Relaxed structures: Ga6Al2As7Sb

In Ga6Al2As7Sb, one As atom in 14 (site 3 of 4) was replaced by N, S or Se. All runs used one cell of 32 atoms, in which the atoms and the lattice relaxed.

Ga6Al2As7Sb (Pmm2), relaxed in r2SCAN:
{"group": "Pmm2", "cell": {"a": 8.103, "b": 8.104, "c": 5.725}, "sites": [["Al", "2h", 0.5, 0.2479, 0.495], ["As", "1a", 0, 0, 0.2515], ["As", "1c", 0.5, 0, 0.2507], ["As", "1d", 0.5, 0.5, 0.249], ["As", "4i", 0.254, 0.2459, 0.7496], ["Ga", "2e", 0.2521, 0, 0.0044], ["Ga", "2f", 0.2601, 0.5, 0.9869], ["Ga", "2g", 0, 0.2393, 0.5135], ["Sb", "1b", 0, 0.5, 0.2507]]}

Ga6Al2As7Sb (Pmm2), relaxed in PBEsol:
{"group": "Pmm2", "cell": {"a": 8.091, "b": 8.092, "c": 5.717}, "sites": [["Al", "2h", 0.5, 0.248, 0.4951], ["As", "1a", 0, 0, 0.2515], ["As", "1c", 0.5, 0, 0.2502], ["As", "1d", 0.5, 0.5, 0.2485], ["As", "4i", 0.2537, 0.2458, 0.7498], ["Ga", "2e", 0.2519, 0, 0.0046], ["Ga", "2f", 0.2599, 0.5, 0.9867], ["Ga", "2g", 0, 0.2393, 0.5135], ["Sb", "1b", 0, 0.5, 0.2508]]}

Ga6Al2As7Sb (Pmm2), relaxed in HISS:
{"group": "Pmm2", "cell": {"a": 8.067, "b": 8.068, "c": 5.7}, "sites": [["Al", "2h", 0.5, 0.248, 0.4952], ["As", "1a", 0, 0, 0.2516], ["As", "1c", 0.5, 0, 0.25], ["As", "1d", 0.5, 0.5, 0.2482], ["As", "4i", 0.2536, 0.2459, 0.7499], ["Ga", "2e", 0.2519, 0, 0.0044], ["Ga", "2f", 0.2598, 0.5, 0.987], ["Ga", "2g", 0, 0.2395, 0.5132], ["Sb", "1b", 0, 0.5, 0.2508]]}

N substituting for As (site 3 of 4) in Ga6Al2As7Sb (Pmm2), 1 in 14, relaxed in r2SCAN:
32
Lattice="-7.9854 0.0002 -5.6374 7.9953 0.0021 -5.6515 0.004 -7.9937 -5.6428" pbc="T T T"
Ga -0.013 -6.074 -14.057
As -2.027 -6.112 -12.704
As 2.043 -6.029 -12.698
Ga -2.074 -4.038 -11.351
Ga 5.976 -7.938 -11.261
Ga 2.086 -3.962 -11.347
As 4.064 -3.948 -9.952
Sb -0.019 -3.956 -9.823
As -3.938 -3.931 -9.798
As -0.042 -0.054 -9.808
Al -3.962 -6.019 -8.524
Al 4.02 -5.996 -8.538
Al 3.949 -1.981 -8.499
Ga -0.021 -6.104 -8.424
Al -3.637 -1.967 -8.237
Ga -0.323 -1.931 -8.197
As 2.035 -6.031 -7.054
As -2.025 -5.924 -7.053
As -5.851 -1.96 -7.066
N -2.064 -1.955 -7.076
As 1.921 -1.967 -7.069
As 5.965 -1.959 -7.062
Ga -2.057 -3.678 -5.919
Ga -2.024 -0.289 -5.833
Ga 2.113 -3.968 -5.683
Ga -5.991 -0.035 -5.582
Ga 2.036 -0.036 -5.588
Sb -0.037 -3.966 -4.287
As -0.042 -0.053 -4.294
As -3.942 -0.04 -4.286
As 4.041 -0.062 -4.162
Ga 0.05 -1.918 -2.748

N substituting for As (site 3 of 4) in Ga6Al2As7Sb (Pmm2), 1 in 14, relaxed in PBEsol:
32
Lattice="-7.9735 0.0003 -5.6283 7.983 0.0036 -5.6417 0.0031 -7.9787 -5.6323" pbc="T T T"
Ga -0.013 -6.064 -14.031
As -2.025 -6.102 -12.679
As 2.038 -6.017 -12.673
Ga -2.071 -4.031 -11.333
Ga 2.083 -3.951 -11.328
Ga 5.966 -7.918 -11.242
As 4.064 -3.939 -9.94
As -3.932 -3.917 -9.78
Sb -0.018 -3.945 -9.803
As -0.044 -0.059 -9.789
Al -3.957 -6.007 -8.511
Al 4.012 -5.982 -8.525
Al 3.939 -1.977 -8.482
Ga -0.022 -6.094 -8.409
Al -3.627 -1.962 -8.219
Ga -0.331 -1.927 -8.178
As -5.842 -1.955 -7.058
As 1.908 -1.962 -7.061
N -2.055 -1.949 -7.058
As 2.03 -6.021 -7.039
As -2.021 -5.906 -7.038
As 5.957 -1.953 -7.049
Ga -2.051 -3.664 -5.915
Ga -2.019 -0.292 -5.827
Ga 2.11 -3.959 -5.674
Ga -5.984 -0.037 -5.57
Ga 2.031 -0.036 -5.578
Sb -0.04 -3.962 -4.281
As -0.045 -0.053 -4.289
As -3.932 -0.041 -4.283
As 4.033 -0.066 -4.155
Ga 0.048 -1.916 -2.744

N substituting for As (site 3 of 4) in Ga6Al2As7Sb (Pmm2), 1 in 14, relaxed in HISS:
32
Lattice="-7.9461 0.001 -5.612 7.9556 0.0009 -5.6254 0.0048 -7.9545 -5.6174" pbc="T T T"
Ga -0.013 -6.041 -13.995
As -2.015 -6.084 -12.644
As 2.031 -6 -12.64
Ga -2.062 -4.02 -11.301
Ga 2.07 -3.945 -11.293
Ga 5.949 -7.899 -11.211
As 4.044 -3.927 -9.913
As -3.918 -3.912 -9.758
Sb -0.021 -3.935 -9.776
As -0.044 -0.054 -9.761
Al -3.942 -5.991 -8.487
Al 4.001 -5.965 -8.499
Al 3.928 -1.972 -8.458
Ga -0.02 -6.074 -8.387
Al -3.615 -1.957 -8.196
Ga -0.322 -1.922 -8.158
As 2.023 -6.002 -7.021
As -2.012 -5.892 -7.02
As -5.824 -1.951 -7.031
As 1.907 -1.959 -7.033
As 5.938 -1.951 -7.028
N -2.044 -1.946 -7.04
Ga -2.045 -3.656 -5.894
Ga -2.011 -0.292 -5.809
Ga 2.1 -3.95 -5.655
Ga -5.965 -0.035 -5.556
Ga 2.024 -0.035 -5.562
Sb -0.038 -3.945 -4.268
As -0.043 -0.053 -4.275
As -3.922 -0.043 -4.273
As 4.021 -0.061 -4.145
Ga 0.05 -1.909 -2.735

S substituting for As (site 3 of 4) in Ga6Al2As7Sb (Pmm2), 1 in 14, relaxed in r2SCAN:
32
Lattice="-8.0785 -0.0056 -5.7174 8.0875 0.0177 -5.7302 -0.0071 -8.1589 -5.7152" pbc="T T T"
As -0.012 -8.136 -15.721
Ga 0.007 -6.185 -14.236
As -2.052 -6.139 -12.887
As 2.057 -6.144 -12.869
Ga -2.112 -4.068 -11.528
Ga 2.092 -4.066 -11.524
Ga -2.038 -8.107 -11.413
Ga 2.048 -8.149 -11.409
As -4.028 -4.073 -9.988
Sb -0.02 -4.082 -9.997
As 4.026 -4.06 -10.015
Al -4.049 -6.143 -8.615
Al 4.033 -6.123 -8.617
Al -4 -2.028 -8.579
Al 4.041 -2.01 -8.613
Ga -0.001 -6.21 -8.505
Ga 0.028 -1.934 -8.546
As -2.063 -6.165 -7.16
S -2.067 -2.001 -7.168
As 6.034 -1.993 -7.157
As 2.053 -6.145 -7.146
As -6.003 -2.014 -7.139
As 2.046 -1.994 -7.139
Ga -2.129 -4.118 -5.794
Ga 2.11 -4.07 -5.795
Ga -6.046 -0.002 -5.704
Ga 6.043 0.011 -5.712
Sb -0.006 -4.062 -4.294
As -4.04 -0.017 -4.291
As 0.012 -0.01 -4.286
As 4.064 -0.005 -4.261
Ga 0.008 -1.95 -2.783

S substituting for As (site 3 of 4) in Ga6Al2As7Sb (Pmm2), 1 in 14, relaxed in PBEsol:
32
Lattice="-8.0783 -0.0114 -5.7112 8.0871 0.0109 -5.7237 -0.0068 -8.1341 -5.7178" pbc="T T T"
As -0.014 -8.12 -15.715
Ga 0.005 -6.177 -14.227
As -2.051 -6.132 -12.882
As 2.055 -6.134 -12.862
Ga -2.111 -4.069 -11.52
Ga 2.091 -4.064 -11.516
Ga -2.037 -8.101 -11.408
As -4.026 -4.067 -9.986
Sb -0.019 -4.078 -9.994
As 4.027 -4.051 -10.015
Al -4.049 -6.129 -8.612
Al 4.033 -6.108 -8.615
Al -3.997 -2.034 -8.565
Al 4.039 -2.013 -8.601
Ga 0 -6.198 -8.501
Ga 0.02 -1.94 -8.533
As -2.061 -6.143 -7.161
S -2.062 -2.005 -7.155
As 6.036 -1.99 -7.151
As 2.052 -6.128 -7.145
As -6.006 -2.011 -7.133
As 2.042 -1.994 -7.132
Ga -2.124 -4.1 -5.792
Ga 2.112 -4.062 -5.793
Ga -6.049 -0.009 -5.694
Ga 2.056 0.002 -5.685
Ga 6.043 0.007 -5.703
Sb -0.002 -4.047 -4.296
As -4.042 -0.022 -4.29
As 0.013 -0.013 -4.286
As 4.064 -0.01 -4.259
Ga 0.009 -1.944 -2.779

Se substituting for As (site 3 of 4) in Ga6Al2As7Sb (Pmm2), 1 in 14, relaxed in r2SCAN:
32
Lattice="-8.1058 -0.0061 -5.7376 8.1133 0.0147 -5.7482 -0.0066 -8.1811 -5.7367" pbc="T T T"
As -0.003 -8.152 -15.787
Ga 0.01 -6.208 -14.28
As 2.062 -6.162 -12.915
As -2.059 -6.144 -12.931
Ga -2.119 -4.074 -11.568
Ga 2.101 -4.086 -11.569
Ga -6.069 -8.177 -11.467
Ga 2.05 -8.165 -11.458
Ga -2.044 -8.075 -11.408
As -4.052 -4.096 -10.039
Sb -0.013 -4.103 -10.043
As 4.029 -4.081 -10.037
Al -4.092 -2.037 -8.662
Al -4.068 -6.157 -8.639
Al 4.042 -6.145 -8.639
Al 4.064 -2.018 -8.641
Ga 0.097 -1.942 -8.617
Ga 0.004 -6.223 -8.528
As -2.07 -6.197 -7.186
As 2.059 -6.162 -7.173
As -6.045 -2.019 -7.163
Se -2.06 -2.013 -7.18
As 2.074 -2.001 -7.163
As 6.052 -2.001 -7.181
Ga -2.134 -4.193 -5.766
Ga 2.111 -4.088 -5.825
Ga 6.063 -0.002 -5.731
Sb 0.005 -4.08 -4.297
As -4.063 -0.008 -4.293
As 0.018 0 -4.289
As 4.067 0.004 -4.289
Ga -0.003 -1.953 -2.792

Se substituting for As (site 3 of 4) in Ga6Al2As7Sb (Pmm2), 1 in 14, relaxed in PBEsol:
32
Lattice="-8.1041 -0.0096 -5.7304 8.1104 0.0087 -5.7392 -0.006 -8.1537 -5.7354" pbc="T T T"
As -0.006 -8.13 -15.775
Ga 0.008 -6.195 -14.264
As -2.057 -6.132 -12.921
As 2.059 -6.149 -12.902
Ga -2.118 -4.07 -11.555
Ga 2.099 -4.08 -11.556
Ga -6.07 -8.156 -11.453
Ga -2.043 -8.058 -11.395
Ga 2.05 -8.146 -11.444
As -4.05 -4.088 -10.034
Sb -0.014 -4.096 -10.036
As 4.026 -4.071 -10.033
Al -4.066 -6.14 -8.633
Al 4.042 -6.127 -8.633
Al -4.091 -2.038 -8.649
Al 4.059 -2.019 -8.628
Ga 0.092 -1.944 -8.602
Ga 0.003 -6.208 -8.521
As -2.067 -6.174 -7.184
As 2.057 -6.144 -7.168
As -6.047 -2.015 -7.154
Se -2.055 -2.012 -7.168
As 2.07 -1.999 -7.153
As 6.053 -1.998 -7.173
Ga -2.129 -4.177 -5.759
Ga 2.112 -4.078 -5.819
Ga 6.061 -0.004 -5.72
Sb 0.009 -4.064 -4.296
As -4.065 -0.012 -4.292
As 0.019 -0.003 -4.287
As 4.066 0.002 -4.287
Ga -0.001 -1.947 -2.788
